Relaxed structures: Ta2Nb

In Ta2Nb, every Nb atom was replaced by Ti or V. Each began in the structure of Ta2Nb, and the atoms and the lattice relaxed within its symmetry.

Ta2Nb (I4/mmm), relaxed in PBEsol (VASP):
{"group": "I4/mmm", "cell": {"a": 3.28, "c": 9.828}, "sites": [["Nb", "2a", 0, 0, 0], ["Ta", "4e", 0, 0, 0.3348]]}

Ta2Nb (I4/mmm), relaxed in LDA (Quantum ESPRESSO):
{"group": "I4/mmm", "cell": {"a": 3.249, "c": 9.757}, "sites": [["Nb", "2a", 0, 0, 0], ["Ta", "4e", 0, 0, 0.3344]]}

Ta2Nb (I4/mmm), relaxed in MS-PBEl (VASP):
{"group": "I4/mmm", "cell": {"a": 3.291, "c": 9.851}, "sites": [["Nb", "2a", 0, 0, 0], ["Ta", "4e", 0, 0, 0.3344]]}

Ta2Ti (I4/mmm), relaxed in PBEsol (VASP):
{"group": "I4/mmm", "cell": {"a": 3.288, "c": 9.577}, "sites": [["Ta", "4e", 0, 0, 0.3306], ["Ti", "2a", 0, 0, 0]]}

Ta2Ti (I4/mmm), relaxed in LDA (Quantum ESPRESSO):
{"group": "I4/mmm", "cell": {"a": 3.249, "c": 9.511}, "sites": [["Ta", "4e", 0, 0, 0.331], ["Ti", "2a", 0, 0, 0]]}

Ta2Ti (I4/mmm), relaxed in MS-PBEl (VASP):
{"group": "I4/mmm", "cell": {"a": 3.303, "c": 9.663}, "sites": [["Ta", "4e", 0, 0, 0.328], ["Ti", "2a", 0, 0, 0]]}

Ta2V (I4/mmm), relaxed in PBEsol (VASP):
{"group": "I4/mmm", "cell": {"a": 3.17, "c": 9.643}, "sites": [["Ta", "4e", 0, 0, 0.3412], ["V", "2a", 0, 0, 0]]}

Ta2V (I4/mmm), relaxed in LDA (Quantum ESPRESSO):
{"group": "I4/mmm", "cell": {"a": 3.137, "c": 9.558}, "sites": [["Ta", "4e", 0, 0, 0.3413], ["V", "2a", 0, 0, 0]]}

Ta2V (I4/mmm), held on the lattice of Ta2Nb, relaxed in PBEsol (VASP):
{"group": "I4/mmm", "cell": {"a": 3.28, "c": 9.828}, "sites": [["Ta", "4e", 0, 0, 0.3404], ["V", "2a", 0, 0, 0]]}

Ta2V (I4/mmm), held on the lattice of Ta2Nb, relaxed in LDA (Quantum ESPRESSO):
{"group": "I4/mmm", "cell": {"a": 3.249, "c": 9.758}, "sites": [["Ta", "4e", 0, 0, 0.3406], ["V", "2a", 0, 0, 0]]}

Ta2V (I4/mmm), held on the lattice of Ta2Nb, relaxed in r2SCAN (VASP):
{"group": "I4/mmm", "cell": {"a": 3.307, "c": 9.912}, "sites": [["Ta", "4e", 0, 0, 0.3409], ["V", "2a", 0, 0, 0]]}

Ta2V (I4/mmm), held on the lattice of Ta2Nb, relaxed in MS-PBEl (VASP):
{"group": "I4/mmm", "cell": {"a": 3.291, "c": 9.853}, "sites": [["Ta", "4e", 0, 0, 0.3408], ["V", "2a", 0, 0, 0]]}
